Relaxed structures: B6P

In B6P, every P atom was replaced by As or Sb. Each began in the structure of B6P, and the atoms and the lattice relaxed within its symmetry.

B6As (R-3m), relaxed in PBE:
{"group": "R-3m", "cell": {"a": 6.154, "c": 11.92}, "sites": [["As", "6c", 0, 0, 0.3991], ["B", "18h", 0.0334, 0.5167, 0.6946], ["B", "18h", 0.1032, 0.2063, 0.8816]]}
